Relaxed structures: Mg3ZnO4

In Mg3ZnO4, one O atom in 16 was replaced by N, P or Cl. All runs used one cell of 32 atoms, in which the atoms and the lattice relaxed.

Mg3ZnO4 (P-43m), relaxed in N12 (VASP):
{"group": "P-43m", "cell": {"a": 4.524}, "sites": [["Mg", "3c", 0, 0.5, 0.5], ["O", "4e", 0.2531, 0.2531, 0.7469], ["Zn", "1a", 0, 0, 0]]}

N substituting for O in Mg3ZnO4 (P-43m), 1 in 16, spin-polarized, relaxed in r2SCAN (VASP):
{"group": "R3m", "cell": {"a": 12.898, "c": 7.936}, "sites": [["Mg", "9b", 0.0833, 0.1667, 0.6657], ["Mg", "9b", 0.1713, 0.0857, 0.3373], ["Mg", "18c", 0.0847, 0.4174, 0.667], ["N", "3a", 0, 0, 0.2426], ["O", "9b", 0.0001, 0.5001, 0.252], ["O", "9b", 0.0845, 0.1689, 0.9125], ["O", "9b", 0.1663, 0.0832, 0.584], ["O", "18c", 0.0832, 0.4148, 0.916], ["Zn", "3a", 0, 0, 0.0007], ["Zn", "9b", 0.0008, 0.5004, 0.0014]]}

N substituting for O in Mg3ZnO4 (P-43m), 1 in 16, spin-polarized, relaxed in PBEsol (VASP):
{"group": "R3m", "cell": {"a": 12.918, "c": 7.953}, "sites": [["Mg", "9b", 0.0833, 0.1667, 0.6655], ["Mg", "9b", 0.1708, 0.0854, 0.3372], ["Mg", "18c", 0.0847, 0.4175, 0.6672], ["N", "3a", 0, 0, 0.2418], ["O", "9b", 0.0001, 0.5, 0.2513], ["O", "9b", 0.0842, 0.1685, 0.9124], ["O", "9b", 0.1666, 0.0833, 0.5842], ["O", "18c", 0.0829, 0.415, 0.9162], ["Zn", "3a", 0, 0, 0.0017], ["Zn", "9b", 0.0007, 0.5004, 0.0014]]}

N substituting for O in Mg3ZnO4 (P-43m), 1 in 16, spin-polarized, relaxed in N12 (VASP):
{"group": "R3m", "cell": {"a": 12.81, "c": 7.881}, "sites": [["Mg", "9b", 0.0834, 0.1668, 0.6656], ["Mg", "9b", 0.1715, 0.0857, 0.3375], ["Mg", "18c", 0.0847, 0.4174, 0.6672], ["N", "3a", 0, 0, 0.2431], ["O", "9b", 0, 0.5, 0.2528], ["O", "9b", 0.0849, 0.1698, 0.912], ["O", "9b", 0.1657, 0.0829, 0.5837], ["O", "18c", 0.0834, 0.4146, 0.9159], ["Zn", "3a", 0, 0, 0.9993], ["Zn", "9b", 0.0007, 0.5003, 0.0015]]}

P substituting for O in Mg3ZnO4 (P-43m), 1 in 16, spin-polarized, relaxed in r2SCAN (VASP):
{"group": "R3m", "cell": {"a": 13.063, "c": 8.039}, "sites": [["Mg", "9b", 0.0839, 0.1679, 0.6605], ["Mg", "9b", 0.1968, 0.0984, 0.3525], ["Mg", "18c", 0.0891, 0.4183, 0.6677], ["O", "9b", 0.0004, 0.5002, 0.251], ["O", "9b", 0.0868, 0.1736, 0.9041], ["O", "9b", 0.1705, 0.0852, 0.5918], ["O", "18c", 0.0782, 0.4094, 0.9167], ["P", "3a", 0, 0, 0.2374], ["Zn", "3a", 0, 0, 0.9621], ["Zn", "9b", 0.0049, 0.5024, 0.0046]]}

P substituting for O in Mg3ZnO4 (P-43m), 1 in 16, spin-polarized, relaxed in PBEsol (VASP):
{"group": "R3m", "cell": {"a": 13.077, "c": 8.056}, "sites": [["Mg", "9b", 0.0839, 0.1678, 0.66], ["Mg", "9b", 0.1969, 0.0984, 0.3529], ["Mg", "18c", 0.0893, 0.4185, 0.6679], ["O", "9b", 0.0004, 0.5002, 0.2505], ["O", "9b", 0.0867, 0.1733, 0.9039], ["O", "9b", 0.1708, 0.0854, 0.5921], ["O", "18c", 0.078, 0.4097, 0.9168], ["P", "3a", 0, 0, 0.2365], ["Zn", "3a", 0, 0, 0.9616], ["Zn", "9b", 0.0049, 0.5024, 0.0051]]}

P substituting for O in Mg3ZnO4 (P-43m), 1 in 16, spin-polarized, relaxed in N12 (VASP):
{"group": "R3m", "cell": {"a": 12.969, "c": 7.978}, "sites": [["Mg", "9b", 0.0839, 0.1678, 0.6602], ["Mg", "9b", 0.1965, 0.0983, 0.3519], ["Mg", "18c", 0.0891, 0.4184, 0.6678], ["O", "9b", 0.0003, 0.5001, 0.2521], ["O", "9b", 0.087, 0.1741, 0.9039], ["O", "9b", 0.1701, 0.085, 0.591], ["O", "18c", 0.0785, 0.4092, 0.9166], ["P", "3a", 0, 0, 0.2389], ["Zn", "3a", 0, 0, 0.9622], ["Zn", "9b", 0.0049, 0.5025, 0.005]]}

Cl substituting for O in Mg3ZnO4 (P-43m), 1 in 16, relaxed in r2SCAN (VASP):
{"group": "R3m", "cell": {"a": 13.113, "c": 8.01}, "sites": [["Cl", "3a", 0, 0, 0.7472], ["Mg", "9b", 0.0842, 0.1683, 0.1637], ["Mg", "9b", 0.1982, 0.0991, 0.8516], ["Mg", "18c", 0.0864, 0.4162, 0.1663], ["O", "9b", 0.0005, 0.5003, 0.752], ["O", "9b", 0.0857, 0.1714, 0.4125], ["O", "9b", 0.1667, 0.0834, 0.0893], ["O", "18c", 0.0808, 0.4119, 0.4155], ["Zn", "3a", 0, 0, 0.4446], ["Zn", "9b", 0.0031, 0.5015, 0.5033]]}

Cl substituting for O in Mg3ZnO4 (P-43m), 1 in 16, relaxed in PBEsol (VASP):
{"group": "R3m", "cell": {"a": 13.129, "c": 8.025}, "sites": [["Cl", "3a", 0, 0, 0.7457], ["Mg", "9b", 0.0842, 0.1684, 0.1635], ["Mg", "9b", 0.1982, 0.0991, 0.852], ["Mg", "18c", 0.0864, 0.4162, 0.1664], ["O", "9b", 0.0005, 0.5003, 0.7513], ["O", "9b", 0.0855, 0.1709, 0.4124], ["O", "9b", 0.1669, 0.0834, 0.0898], ["O", "18c", 0.0805, 0.4122, 0.4157], ["Zn", "3a", 0, 0, 0.445], ["Zn", "9b", 0.0027, 0.5013, 0.5034]]}

Cl substituting for O in Mg3ZnO4 (P-43m), 1 in 16, relaxed in N12 (VASP):
{"group": "R3m", "cell": {"a": 13.027, "c": 7.952}, "sites": [["Cl", "3a", 0, 0, 0.7474], ["Mg", "9b", 0.0842, 0.1685, 0.1633], ["Mg", "9b", 0.1987, 0.0994, 0.8515], ["Mg", "18c", 0.0864, 0.4163, 0.1665], ["O", "9b", 0.0003, 0.5002, 0.753], ["O", "9b", 0.086, 0.1719, 0.4119], ["O", "9b", 0.1661, 0.083, 0.0885], ["O", "18c", 0.0809, 0.4116, 0.4156], ["Zn", "3a", 0, 0, 0.4452], ["Zn", "9b", 0.0026, 0.5013, 0.5035]]}
